Relaxed structures from a DFT study of W on Ge's site in GeSe2 (I-42d)

They can include metastable forms and reference structures, such as a clean host or a free molecule. Learned potentials proposed many of the starting structures, and made any amorphous part.

A periodic cell (Ge15Se32W, charge -3, atomic moments summing to 0.9 μB), relaxed in r2SCAN+rVV10:
48
Lattice="-11.5864 0 0 0 -11.5864 0 -5.7932 -5.7932 9.6418" pbc="T T T"
Ge -0.11 -5.869 0.035
Ge -5.709 -5.646 0.019
Se -4.429 -9.925 0.886
Se -1.258 -1.365 0.912
Se -10.173 -10.086 1.13
Se -7.219 -7.155 1.074
Se -1.484 -7.317 1.242
Se -10.265 -4.47 1.273
Se -4.316 -4.307 1.336
Se -7.096 -1.381 1.282
Ge -5.871 -8.671 2.287
Ge -11.701 -2.886 2.382
Ge -5.611 -2.7 2.697
Ge -11.64 -8.657 2.759
Se -3.896 -12.567 3.335
Se -13.517 -10.573 3.332
Se -9.832 -6.987 3.445
Se -10.149 -13.042 3.521
Se -7.333 -4.34 3.522
Se -7.259 -10.089 3.576
Se -4.374 -7.378 3.576
Se -13.151 -4.066 3.751
Ge -3.017 -9.013 4.68
Ge -8.641 -8.518 4.741
Ge -8.746 -2.926 4.745
Ge -3.177 -14.229 5.041
Se -13.082 -7.451 5.651
Se -7.281 -13.027 5.914
Se -10.098 -10.045 5.88
Se -10.205 -4.288 6.024
Se -13.009 -12.86 6.139
Se -7.186 -7.199 6.089
Se -4.428 -10.073 6.239
Se -4.849 -4.985 6.976
Ge -8.68 -11.509 7.112
Ge -8.73 -5.745 7.186
Ge -14.453 -11.506 7.337
Ge -14.462 -6.279 7.268
Se -13.028 -16.183 8.15
Se -10.119 -12.899 8.348
Se -7.23 -10.139 8.397
Se -10.127 -7.273 8.352
Se -15.942 -12.998 8.46
Se -7.488 -15.905 8.592
Se -13.064 -10.018 8.578
Se -15.564 -7.572 8.938
W -17.078 -5.706 9.303
Ge -11.569 -5.822 9.554

A periodic cell (Ge31Se64W, charge +2), relaxed in r2SCAN+rVV10:
96
Lattice="0 -11.5864 -9.6418 -11.5864 0 -9.6418 11.5864 0 -9.6418" pbc="T T T"
Se -1.433 -10.097 -25.263
Ge 2.908 -8.697 -24.089
Se -4.342 -10.162 -22.906
Se 1.455 -10.136 -22.899
Se -1.464 -7.235 -22.88
Se -1.448 -10.151 -20.49
Se 4.356 -10.145 -20.506
Se -4.337 -7.227 -20.485
Se 1.457 -7.245 -20.503
Se -1.427 -4.356 -20.49
Se -7.277 -10.133 -20.422
Ge 5.769 -11.582 -19.273
Ge -5.791 -5.796 -19.284
Ge 0 -5.825 -19.299
W 0.002 -0.001 -19.28
Se 7.238 -10.156 -18.084
Se -10.197 -10.147 -18.079
Se -4.342 -10.134 -18.077
Se 1.442 -10.14 -18.081
Se 4.36 -7.25 -18.086
Se -7.234 -7.239 -18.073
Se -1.446 -7.23 -18.066
Se -4.348 -4.351 -18.077
Se 1.463 -4.317 -18.149
Se -1.381 -1.445 -18.078
Ge -5.796 -8.696 -16.88
Ge -0.001 -8.697 -16.884
Ge 5.81 -8.682 -16.885
Ge 5.779 -2.907 -16.884
Ge 11.524 -8.575 -16.782
Ge 0.067 -3.024 -16.784
Se -7.261 -10.136 -15.685
Se -1.455 -10.134 -15.677
Se 4.349 -10.122 -15.697
Se -4.366 -7.254 -15.658
Se -10.095 -7.212 -15.671
Se 1.418 -7.247 -15.657
Se 7.257 -7.242 -15.682
Se -1.49 -4.385 -15.676
Se -7.218 -4.34 -15.661
Se 4.328 -4.348 -15.686
Se -4.321 -1.46 -15.682
Se 1.431 -1.499 -15.618
Ge -2.892 -8.683 -14.48
Ge 2.919 -8.665 -14.502
Ge 8.664 -8.67 -14.425
Ge -2.9 -2.899 -14.447
Ge 2.925 -2.923 -14.422
Se 1.493 -10.161 -13.312
Se -7.245 -7.223 -13.277
Se -4.338 -4.369 -13.275
Se -7.204 -1.499 -13.255
Se -1.45 -1.456 -13.26
Se 4.346 -1.428 -13.265
Se -4.379 -10.089 -13.249
Se -1.453 -7.267 -13.241
Se 4.349 -7.264 -13.243
Se 1.463 -4.355 -13.234
Se -10.13 -4.321 -13.24
Se 7.239 -4.323 -13.24
Ge 3.018 -11.527 -12.15
Ge -8.687 -5.793 -12.054
Ge -2.896 -5.799 -12.051
Ge 8.574 -0.062 -12.148
Ge -2.889 -0.004 -12.05
Ge 2.905 -5.814 -12.045
Ge 8.681 -5.779 -12.047
Ge 2.893 -0.003 -12.049
Se -4.351 -7.232 -10.855
Se -7.235 -4.358 -10.855
Se -1.454 -4.349 -10.853
Se -4.356 -1.448 -10.869
Se -1.435 -10.205 -10.847
Se 1.428 -7.24 -10.849
Se 4.334 -4.367 -10.837
Se 7.278 -1.456 -10.784
Se -10.147 -1.383 -10.843
Se 1.449 -1.441 -10.848
Ge 0.004 -5.772 -9.653
Ge -5.792 -5.794 -9.641
Ge -5.764 -0.008 -9.633
Ge 0.001 -0.003 -9.642
Se -1.459 -7.276 -8.5
Se 1.446 -4.361 -8.423
Se -4.359 -4.337 -8.445
Se 4.347 -1.455 -8.431
Se -7.235 -1.431 -8.44
Se -1.441 -1.448 -8.436
Ge 0.001 -2.894 -7.241
Ge 5.801 -2.898 -7.238
Se -1.42 -4.344 -6.018
Se -4.352 -1.466 -6.05
Se 1.455 -1.459 -6.032
Ge -2.916 -2.924 -4.86
Ge 2.897 -2.91 -4.841
Se -1.488 -1.427 -3.672

A periodic cell (Ge31Se64W), relaxed in r2SCAN+rVV10:
96
Lattice="0 -11.5864 -9.6418 -11.5864 0 -9.6418 11.5864 0 -9.6418" pbc="T T T"
Se -1.434 -10.071 -25.283
Se -4.34 -10.128 -22.889
Se 1.471 -10.138 -22.909
Se -1.469 -7.222 -22.877
Ge -2.893 -11.584 -21.701
Ge 8.596 -11.573 -21.734
Se -1.444 -10.151 -20.491
Se 4.341 -10.157 -20.482
Se -7.217 -10.136 -20.477
Se -4.341 -7.23 -20.483
Se 1.456 -7.241 -20.51
Se -1.432 -4.346 -20.481
Ge -5.776 -11.582 -19.277
Ge -5.79 -5.794 -19.283
Ge 0.013 -5.81 -19.294
Se 7.246 -10.154 -18.084
Se -4.347 -10.135 -18.064
Se 1.44 -10.141 -18.074
Se -7.234 -7.245 -18.091
Se -1.427 -7.246 -18.08
Se 4.365 -7.247 -18.083
Se 1.454 -4.371 -18.088
Se -4.347 -4.341 -18.094
Se -10.176 -10.178 -18.043
Se -1.401 -1.415 -18.043
Ge -5.8 -8.688 -16.877
Ge 0.007 -8.692 -16.863
Ge 5.818 -8.684 -16.887
Ge -5.781 -2.903 -16.874
Ge 5.771 -2.907 -16.888
Ge -0.012 -2.998 -16.828
Se -7.27 -10.111 -15.679
Se -1.449 -10.124 -15.658
Se 4.365 -10.119 -15.694
Se -4.343 -7.241 -15.698
Se 1.46 -7.242 -15.675
Se 7.242 -7.237 -15.668
Se -7.238 -4.35 -15.696
Se 4.346 -4.356 -15.672
Se -4.312 -1.481 -15.675
Se -10.136 -7.165 -15.583
Se -1.448 -4.431 -15.587
Se 1.436 -1.522 -15.639
Ge -8.688 -8.659 -14.454
Ge -2.929 -8.695 -14.473
Ge 2.925 -8.678 -14.484
Ge -8.652 -2.895 -14.473
Ge -2.89 -2.933 -14.454
Ge 8.666 -2.91 -14.483
Ge 8.682 -8.667 -14.442
Ge 2.911 -2.924 -14.442
Se 1.525 -10.151 -13.283
Se -4.422 -10.135 -13.332
Se 4.354 -7.241 -13.253
Se -7.16 -1.455 -13.333
Se -1.463 -1.451 -13.27
Se -1.482 -7.273 -13.246
Se -7.233 -7.244 -13.233
Se 1.476 -4.363 -13.227
Se -10.1 -4.317 -13.246
Se -4.347 -4.343 -13.229
Se 7.236 -4.346 -13.25
Se 4.345 -1.463 -13.247
Ge -8.591 -0.018 -12.091
Ge 2.899 -0.007 -12.056
Ge -8.678 -5.788 -12.048
Ge -2.903 -5.801 -12.046
Ge 2.907 -5.818 -12.031
Ge 8.683 -5.775 -12.034
Se -1.409 -10.176 -10.888
Se -1.452 -4.351 -10.861
Se -10.178 -1.409 -10.889
Se 1.448 -1.442 -10.851
Se -4.34 -7.238 -10.833
Se 1.433 -7.246 -10.838
Se -7.242 -4.352 -10.832
Se 4.34 -4.361 -10.835
Se 7.222 -1.454 -10.836
Se -4.339 -1.434 -10.848
W 0.001 -11.585 -9.646
Ge -5.79 -5.795 -9.641
Ge -0.007 -5.782 -9.646
Ge 0.004 -0.002 -9.641
Ge 5.783 -0.01 -9.632
Se -1.45 -7.216 -8.438
Se -4.36 -4.34 -8.444
Se 1.432 -4.341 -8.437
Se 4.353 -1.451 -8.415
Se -7.242 -1.433 -8.442
Se -1.434 -1.446 -8.428
Ge 0.018 -8.597 -7.187
Ge -0.003 -2.898 -7.22
Se -1.461 -4.347 -6.037
Se -4.365 -1.474 -6.049
Se 1.45 -1.465 -6.012
Se -1.521 -1.434 -3.649

A periodic cell (Ge31Se64W, charge -2), relaxed in r2SCAN+rVV10:
96
Lattice="0 -11.5864 -9.6418 -11.5864 0 -9.6418 11.5864 0 -9.6418" pbc="T T T"
Se -1.412 -10.095 -25.404
Ge 2.882 -8.681 -24.104
Se 1.473 -10.199 -22.961
Se -4.32 -10.155 -22.948
Se -1.484 -7.28 -22.937
Ge 2.901 -5.802 -21.686
Ge 8.7 -11.52 -21.611
Se -7.211 -10.16 -20.496
Se -1.453 -10.167 -20.505
Se -4.366 -7.261 -20.504
Se 1.459 -7.28 -20.526
Se -1.431 -4.446 -20.547
Se 4.252 -10.144 -20.437
Ge 0.002 -5.87 -19.299
Ge 5.794 -5.796 -19.255
W 0.061 -0.202 -18.975
Se -1.768 -1.745 -18.547
Se 1.43 -10.152 -18.091
Se 7.202 -10.191 -18.061
Se -4.356 -10.143 -18.073
Se -10.069 -9.952 -18.098
Se -7.235 -7.262 -18.072
Se -1.461 -7.314 -18.119
Se 4.339 -7.25 -18.08
Se -4.358 -4.383 -18.095
Se 1.307 -4.376 -18.038
Ge -0.375 -2.958 -17.069
Ge -5.779 -8.684 -16.857
Ge -0.017 -8.722 -16.873
Ge 5.763 -8.716 -16.885
Ge 5.787 -2.953 -16.823
Se 0.814 -0.933 -16.686
Se 4.3 -10.129 -15.673
Se 7.193 -7.269 -15.676
Se -4.298 -7.235 -15.702
Se 1.413 -7.249 -15.688
Se -7.243 -4.352 -15.686
Se -4.33 -1.521 -15.663
Se -7.201 -10.109 -15.62
Se -1.464 -10.144 -15.649
Se -10.156 -7.17 -15.55
Se -1.445 -4.445 -15.508
Se 4.418 -4.322 -15.546
Ge 2.671 -2.72 -14.767
Ge 2.861 -8.68 -14.46
Ge 8.696 -8.714 -14.543
Ge -8.658 -2.894 -14.461
Ge -2.918 -8.701 -14.444
Ge -2.931 -2.988 -14.43
Se -4.357 -10.167 -13.302
Se 1.451 -10.147 -13.257
Se 1.484 -4.405 -13.339
Se 7.249 -4.369 -13.292
Se -1.481 -1.492 -13.282
Se 4.298 -1.548 -13.27
Se -7.198 -1.431 -13.323
Se -7.245 -7.257 -13.235
Se -1.467 -7.299 -13.195
Se 4.305 -7.287 -13.222
Se -4.383 -4.377 -13.175
Se -10.109 -4.303 -13.218
Ge 2.846 -5.779 -12.083
Ge 8.665 -5.84 -12.092
Ge -8.668 -0.02 -12.066
Ge -2.892 -0.012 -12.082
Ge 2.954 -0.049 -12.122
Ge -2.909 -5.83 -12.016
Se 7.099 -1.413 -10.981
Se -1.454 -4.355 -10.878
Se 4.356 -4.376 -10.88
Se 1.441 -1.446 -10.905
Se -4.371 -7.259 -10.818
Se 1.462 -7.235 -10.778
Se -7.285 -4.37 -10.785
Se -10.117 -1.439 -10.766
Se -4.332 -1.437 -10.841
Se -1.394 -10.277 -10.513
Ge 5.771 -5.812 -9.662
Ge 0.017 -0.026 -9.677
Ge 5.743 -0.004 -9.671
Ge -0.009 -5.773 -9.648
Ge -5.798 -0.018 -9.621
Se -4.343 -4.321 -8.473
Se 1.436 -4.311 -8.459
Se -1.479 -7.116 -8.383
Se -7.222 -1.46 -8.393
Se 4.34 -1.467 -8.431
Se -1.432 -1.438 -8.436
Ge 0.046 -8.56 -7.266
Ge 5.796 -2.919 -7.255
Ge 0 -2.892 -7.225
Se -4.304 -1.466 -6.066
Se -1.441 -4.318 -6.002
Se 1.45 -1.465 -6.005
Ge -2.888 -2.865 -4.798
Se -1.477 -1.449 -3.55

A periodic cell (Ge31Se64W, charge -4), relaxed in r2SCAN+rVV10:
96
Lattice="0 -11.5864 -9.6418 -11.5864 0 -9.6418 11.5864 0 -9.6418" pbc="T T T"
Ge 0.038 -8.667 -26.061
Se -1.814 -10.463 -25.484
Ge -2.961 -8.986 -24.123
Se 1.454 -9.974 -23.075
Se -1.428 -7.454 -23.026
Se -4.408 -10.201 -22.671
Ge 2.803 -11.465 -21.789
Ge -2.79 -5.969 -21.761
Ge 8.59 -11.562 -21.584
Ge 2.957 -5.779 -21.528
Se -7.192 -10.366 -20.496
Se 4.291 -10.158 -20.507
Se -4.307 -7.295 -20.53
Se -1.375 -4.499 -20.53
Se -1.441 -10.173 -20.425
Se 1.507 -7.286 -20.408
W -11.263 -11.493 -19.465
Ge -5.694 -5.782 -19.326
Ge 0.027 -11.573 -19.21
Ge 0.002 -5.913 -19.21
Ge 5.827 -5.831 -19.151
Se -1.303 -1.324 -18.312
Se 7.134 -10.135 -18.213
Se -7.124 -7.311 -18.209
Se -1.457 -7.385 -18.07
Se -4.322 -4.338 -18.081
Se 1.456 -10.18 -17.956
Se -4.249 -10.142 -17.977
Se -10.137 -10.048 -18.012
Se 4.354 -7.244 -17.973
Se 1.367 -4.532 -17.886
Ge -5.724 -8.662 -16.858
Ge -0.122 -2.905 -16.936
Ge 5.715 -8.824 -16.798
Ge 0.057 -8.664 -16.743
Ge -5.779 -2.946 -16.722
Ge 5.874 -2.927 -16.732
Se -7.388 -4.595 -15.82
Se -4.122 -1.36 -15.838
Se -9.694 -6.842 -15.748
Se 1.419 -1.497 -15.733
Se -7.195 -9.994 -15.586
Se 7.222 -7.428 -15.6
Se 1.555 -7.31 -15.611
Se -4.287 -7.222 -15.644
Se 4.377 -4.334 -15.557
Se 4.339 -10.183 -15.541
Se -1.368 -10.123 -15.511
Se -1.44 -4.345 -15.548
Ge -8.591 -8.409 -14.459
Ge 2.827 -2.892 -14.466
Ge -2.894 -2.837 -14.462
Ge -2.899 -8.699 -14.394
Ge -8.565 -3.083 -14.44
Ge 8.79 -2.916 -14.322
Ge 2.72 -8.94 -14.089
Se -7.063 -1.58 -13.465
Se 4.338 -7.176 -13.371
Se -4.388 -10.17 -13.301
Se 7.349 -4.469 -13.257
Se 4.236 -1.385 -13.293
Se -1.491 -7.199 -13.223
Se -4.385 -4.258 -13.246
Se 1.467 -4.327 -13.177
Se -1.441 -1.515 -13.134
Se -7.137 -7.241 -12.988
Se -10.052 -4.276 -13.024
Se 0.968 -10.784 -12.074
Ge 2.968 -5.824 -12.066
Ge -2.929 -5.719 -12.044
Ge -2.886 -0.063 -11.957
Ge -8.604 -0.516 -11.816
Se 7.063 -1.507 -10.947
Se 1.413 -1.364 -10.915
Se -4.286 -7.198 -10.776
Se 1.479 -7.232 -10.847
Se -1.414 -4.359 -10.845
Se 4.38 -4.362 -10.832
Se -1.74 -10.124 -10.652
Se -7.199 -4.34 -10.653
Se -4.235 -1.508 -10.648
Se -9.806 -1.763 -10.147
Ge -0.029 -5.864 -9.599
Ge 5.687 -0.081 -9.648
Ge -5.69 -0.005 -9.541
Se 1.423 -4.298 -8.529
Se 4.338 -1.521 -8.371
Se -1.367 -7.276 -8.32
Se -4.297 -4.413 -8.275
Se -1.389 -1.451 -8.344
Se -7.103 -1.405 -8.238
Ge 0.056 -2.92 -7.165
Se -1.383 -4.353 -5.943
Se 1.526 -1.571 -5.906
Se -4.267 -1.5 -5.877
Se -1.437 -1.434 -3.432

A periodic cell (Ge31Se64W, charge -3, atomic moments summing to 0.9 μB), relaxed in r2SCAN+rVV10:
96
Lattice="0 -11.5864 -9.6418 -11.5864 0 -9.6418 11.5864 0 -9.6418" pbc="T T T"
Se -1.444 -10.097 -25.359
Ge -2.897 -8.746 -24.13
Se -4.354 -10.149 -22.855
Se 1.487 -10.091 -22.935
Se -1.46 -7.282 -22.911
Ge 2.898 -11.549 -21.715
Ge 8.639 -11.508 -21.655
Ge -2.863 -5.823 -21.696
Se -7.238 -10.326 -20.629
Se -1.433 -10.156 -20.491
Se 4.326 -10.135 -20.465
Se -4.335 -7.233 -20.493
Se 1.475 -7.217 -20.506
Se -1.411 -4.378 -20.493
Ge -5.738 -11.575 -19.315
Ge 0.027 -11.564 -19.26
Ge 5.809 -11.574 -19.29
Ge 0.001 -5.837 -19.257
Ge 5.829 -5.803 -19.256
Se -10.072 -10.252 -18.356
Se -1.274 -1.397 -18.348
Se -7.227 -7.271 -18.158
Se -4.324 -10.108 -18.101
Se 7.237 -10.084 -18.138
Se -1.432 -7.338 -18.124
Se -4.318 -4.355 -18.119
Se 1.454 -10.147 -18.028
Se 4.37 -7.203 -18.043
Se 1.423 -4.508 -17.932
Ge -0.033 -2.864 -16.982
Ge -5.8 -8.689 -16.908
Ge -11.418 -8.65 -16.885
Ge 5.756 -8.731 -16.834
Ge 0.063 -8.64 -16.799
Se -7.223 -4.402 -15.801
Se 1.459 -1.448 -15.753
Se -7.313 -10.06 -15.708
Se -4.344 -7.256 -15.708
Se 7.262 -7.28 -15.685
Se -1.405 -4.319 -15.664
Se 4.383 -4.299 -15.662
Se -4.293 -1.458 -15.73
Se -1.412 -10.112 -15.642
Se 4.369 -10.088 -15.583
Se 1.55 -7.301 -15.636
Se -10.12 -7.066 -15.479
Ge -2.914 -8.704 -14.473
Ge -8.591 -2.948 -14.525
Ge -2.877 -2.904 -14.498
Ge 2.886 -2.853 -14.502
Ge -8.672 -8.561 -14.441
Ge 8.737 -2.877 -14.372
Ge 2.782 -8.863 -14.087
Se -7.141 -1.448 -13.471
Se -4.396 -10.164 -13.366
Se 4.372 -7.061 -13.422
Se -1.474 -7.225 -13.306
Se 7.276 -4.384 -13.26
Se -4.336 -4.316 -13.263
Se -1.448 -1.447 -13.289
Se 4.33 -1.413 -13.286
Se -7.179 -7.239 -13.156
Se -10.049 -4.297 -13.241
Se 1.485 -4.272 -13.237
Se 0.925 -10.843 -12.374
Ge -2.892 -5.782 -12.077
Ge 2.965 -5.767 -12.106
Ge -2.879 -0.008 -12.066
Ge -8.64 -5.758 -12.017
Ge -8.679 -0.457 -11.898
Se 1.472 -7.21 -10.919
Se -1.411 -4.347 -10.915
Se 1.444 -1.407 -10.875
Se 7.139 -1.444 -10.942
Se -4.293 -7.225 -10.824
Se -7.196 -4.331 -10.791
Se 4.335 -4.315 -10.807
Se -4.265 -1.46 -10.809
Se -1.718 -10.102 -10.625
Se -9.758 -1.914 -10.415
Ge 0 -5.809 -9.675
Ge 5.8 -5.779 -9.674
Se 1.433 -4.311 -8.5
Se -1.407 -7.173 -8.4
Se -4.305 -4.349 -8.417
Se -7.135 -1.389 -8.371
Se -1.419 -1.441 -8.426
Se 4.38 -1.432 -8.423
Ge 5.832 -2.906 -7.272
Ge -5.722 -2.88 -7.205
Ge 0.013 -2.902 -7.226
Se -1.427 -4.32 -5.986
Se -4.284 -1.46 -5.975
Se 1.506 -1.497 -6.044
Se -1.432 -1.421 -3.517
W 0.278 -0.011 -0.442

A periodic cell (Ge31Se64W, charge -1, atomic moments summing to 0.9 μB), relaxed in r2SCAN+rVV10:
96
Lattice="0 -11.5864 -9.6418 -11.5864 0 -9.6418 11.5864 0 -9.6418" pbc="T T T"
Se -1.434 -10.124 -25.401
Ge 2.879 -8.696 -24.11
Se -4.319 -10.17 -22.96
Se 1.465 -10.197 -22.958
Se -1.466 -7.278 -22.944
Ge -8.639 -11.564 -21.714
Ge 2.9 -5.806 -21.686
Ge 8.682 -11.577 -21.63
Se -1.415 -4.443 -20.576
Se -1.445 -10.159 -20.503
Se -7.213 -10.146 -20.471
Se 4.256 -10.148 -20.462
Se -4.355 -7.266 -20.495
Se 1.449 -7.279 -20.53
Ge 5.736 -11.581 -19.313
Ge 0.004 -5.86 -19.304
Ge 5.804 -5.788 -19.266
W 0.088 -0.196 -19.02
Se -1.719 -1.761 -18.608
Se -10.112 -9.891 -18.212
Se 1.434 -10.15 -18.095
Se 7.206 -10.185 -18.077
Se -4.353 -10.144 -18.069
Se -7.232 -7.261 -18.072
Se -1.443 -7.302 -18.105
Se 4.36 -7.247 -18.084
Se -4.358 -4.378 -18.094
Se 1.328 -4.361 -18.045
Ge -0.321 -2.93 -17.076
Ge -5.787 -8.696 -16.855
Ge -0.006 -8.727 -16.868
Ge 5.778 -8.709 -16.886
Ge 5.786 -2.955 -16.828
Se 0.836 -0.893 -16.707
Se 4.308 -10.131 -15.69
Se -4.328 -7.262 -15.654
Se 1.41 -7.262 -15.66
Se 7.221 -7.261 -15.692
Se -7.231 -4.338 -15.67
Se -4.31 -1.49 -15.696
Se -7.226 -10.129 -15.642
Se -1.445 -10.148 -15.631
Se -10.151 -7.188 -15.594
Se -1.434 -4.382 -15.556
Se 4.408 -4.312 -15.553
Ge 2.666 -2.715 -14.767
Ge 2.884 -8.682 -14.463
Ge 8.693 -8.709 -14.532
Ge -8.675 -2.898 -14.461
Ge -2.892 -8.701 -14.429
Ge -2.927 -2.943 -14.437
Se 1.46 -10.151 -13.251
Se 1.485 -4.393 -13.338
Se 7.246 -4.369 -13.283
Se -1.461 -1.484 -13.271
Se 4.293 -1.548 -13.274
Se -7.221 -1.444 -13.281
Se -4.331 -10.14 -13.232
Se -7.257 -7.263 -13.247
Se -1.449 -7.268 -13.214
Se 4.323 -7.287 -13.224
Se -4.361 -4.363 -13.198
Se -10.116 -4.317 -13.223
Ge 2.869 -5.762 -12.093
Ge 8.667 -5.848 -12.099
Ge 2.94 -0.058 -12.124
Ge -2.88 -0.005 -12.079
Ge -2.894 -5.81 -12.022
Se 7.101 -1.433 -10.961
Se 4.364 -4.359 -10.873
Se -1.454 -4.344 -10.853
Se -4.331 -1.44 -10.858
Se 1.434 -1.45 -10.901
Se -4.358 -7.243 -10.836
Se 1.476 -7.218 -10.795
Se -7.27 -4.368 -10.812
Se -10.098 -1.442 -10.839
Se -1.404 -10.294 -10.62
Ge 5.774 -5.812 -9.666
Ge 0.016 -0.023 -9.673
Ge 0.003 -5.772 -9.649
Ge -5.781 -0.025 -9.619
Se -4.339 -4.324 -8.469
Se -1.466 -7.146 -8.394
Se 1.443 -4.327 -8.44
Se -7.214 -1.452 -8.394
Se 4.346 -1.475 -8.442
Se -1.429 -1.432 -8.42
Ge 5.804 -2.911 -7.254
Ge 0.012 -8.583 -7.234
Ge 0.004 -2.893 -7.226
Se -4.315 -1.472 -6.055
Se -1.431 -4.329 -6.006
Se 1.455 -1.459 -6.011
Ge -2.896 -2.888 -4.814
Se -1.48 -1.463 -3.556

A periodic cell (Ge31Se64W, charge +1, atomic moments summing to 0.9 μB), relaxed in r2SCAN+rVV10:
96
Lattice="0 -11.5864 -9.6418 -11.5864 0 -9.6418 11.5864 0 -9.6418" pbc="T T T"
Se -1.439 -10.086 -25.278
Se -4.341 -10.142 -22.903
Se 1.454 -10.136 -22.91
Se -1.47 -7.226 -22.886
Se -7.248 -10.132 -20.457
Se -1.45 -10.148 -20.495
Se 4.346 -10.149 -20.502
Se -4.347 -7.229 -20.492
Se 1.455 -7.246 -20.507
Se -1.435 -4.346 -20.496
Ge 0.002 -5.814 -19.309
Se 7.239 -10.152 -18.087
Se -4.35 -10.13 -18.079
Se 1.435 -10.138 -18.08
Se -7.234 -7.241 -18.088
Se -1.435 -7.232 -18.075
Se 4.359 -7.243 -18.086
Se -4.355 -4.339 -18.093
Se 1.453 -4.344 -18.128
Se -10.193 -10.161 -18.043
Se -1.396 -1.426 -18.042
Ge -5.801 -8.691 -16.88
Ge -0.001 -8.692 -16.873
Ge 5.809 -8.681 -16.891
Ge 5.772 -2.905 -16.892
Ge 11.552 -8.593 -16.818
Ge 0.032 -2.997 -16.82
Se -7.268 -10.124 -15.684
Se -1.457 -10.13 -15.67
Se 4.355 -10.119 -15.698
Se -4.36 -7.245 -15.676
Se 1.439 -7.241 -15.672
Se 7.241 -7.238 -15.676
Se -7.23 -4.339 -15.677
Se 4.34 -4.349 -15.68
Se -4.323 -1.464 -15.679
Se -10.13 -7.194 -15.641
Se -1.461 -4.397 -15.647
Se 1.432 -1.501 -15.636
Ge -8.694 -8.679 -14.462
Ge -2.914 -8.688 -14.479
Ge 2.921 -8.667 -14.499
Ge -2.892 -2.91 -14.463
Ge 8.661 -2.914 -14.497
Ge 8.67 -8.665 -14.441
Ge 2.913 -2.922 -14.443
Se -4.399 -10.116 -13.289
Se 1.502 -10.148 -13.306
Se -1.471 -7.261 -13.255
Se -7.249 -7.233 -13.266
Se 4.345 -7.238 -13.261
Se -4.338 -4.351 -13.264
Se -10.118 -4.322 -13.252
Se 7.235 -4.341 -13.256
Se -7.194 -1.465 -13.291
Se -1.456 -1.449 -13.271
Se 4.337 -1.445 -13.264
Se 1.466 -4.357 -13.24
Ge 2.992 -11.555 -12.121
Ge -8.688 -5.791 -12.054
Ge -2.9 -5.796 -12.052
Ge -2.894 0 -12.059
Ge 2.89 -0.003 -12.059
Ge 8.588 -0.028 -12.123
Ge 2.903 -5.808 -12.042
Ge 8.677 -5.778 -12.045
Se -1.426 -10.19 -10.9
Se 1.429 -7.242 -10.853
Se -1.458 -4.343 -10.858
Se -10.17 -1.392 -10.901
Se -4.356 -1.437 -10.866
Se 1.445 -1.441 -10.855
Se -4.345 -7.233 -10.848
Se -7.244 -4.354 -10.847
Se 4.337 -4.356 -10.844
Se 7.24 -1.45 -10.818
Ge -0.003 -5.774 -9.66
W -0.004 -11.584 -9.649
Ge -5.794 -5.793 -9.646
Ge 5.792 -5.792 -9.65
Ge -5.777 0.001 -9.638
Ge -0.001 -0.001 -9.647
Ge 5.771 0.001 -9.635
Se -1.456 -7.239 -8.477
Se 1.433 -4.352 -8.431
Se -4.362 -4.339 -8.448
Se 4.345 -1.452 -8.43
Se -7.245 -1.432 -8.446
Se -1.438 -1.446 -8.436
Ge -0.003 -2.894 -7.23
Ge 5.799 -2.895 -7.237
Se -4.364 -1.466 -6.053
Se -1.448 -4.342 -6.031
Se 1.449 -1.456 -6.024
Ge 2.911 -2.896 -4.836
Se -1.506 -1.431 -3.667

A periodic cell (Ge15Se32W, charge -4), relaxed in r2SCAN+rVV10:
48
Lattice="-11.5864 0 0 0 -11.5864 0 -5.7932 -5.7932 9.6418" pbc="T T T"
Ge -11.552 -5.729 0.094
Se -10.379 -10.226 0.937
Se -7.023 -1.571 0.992
Se -4.353 -4.475 1.105
Se -4.381 -10.184 1.224
Se -7.29 -7.303 1.249
Se -1.481 -1.469 1.168
Se -1.431 -7.156 1.292
Se -10.179 -4.31 1.298
Ge -11.53 -8.714 2.355
Ge -5.667 -2.934 2.353
Ge -5.932 -8.883 2.485
Ge -11.553 -3.032 2.991
Se -9.722 -12.659 3.137
Se -7.51 -10.374 3.351
Se -13.567 -4.737 3.53
Se -13.066 -10.123 3.578
Se -4.436 -7.303 3.592
Se -7.225 -4.198 3.585
Se -4.325 -13.127 3.689
Se -10.111 -7.434 3.691
Ge -8.723 -14.14 4.572
Ge -2.924 -8.692 4.789
Ge -2.977 -3.14 4.856
Ge -8.427 -8.729 5.004
Se -10.43 -4.003 5.295
Se -13.094 -13.129 5.948
Se -10.133 -10.246 6.025
Se -4.376 -10.165 5.973
Se -13.062 -7.346 6.079
Se -7.276 -13.138 6.174
Se -4.425 -4.36 6.291
Ge -8.536 -5.346 7.034
Se -6.56 -6.849 7.112
Ge -14.551 -11.683 7.156
Ge -8.746 -11.627 7.268
Ge -14.466 -5.861 7.328
Se -10.07 -7.034 8.039
Se -12.917 -15.928 8.323
Se -16.009 -13.049 8.421
Se -13.114 -10.248 8.38
Se -10.162 -13.105 8.503
Se -7.271 -10.187 8.468
Se -7.575 -15.591 8.87
Se -15.526 -7.096 8.992
W -6.241 -5.918 9.282
Ge -11.447 -5.815 9.466
Ge -11.683 -11.682 9.631
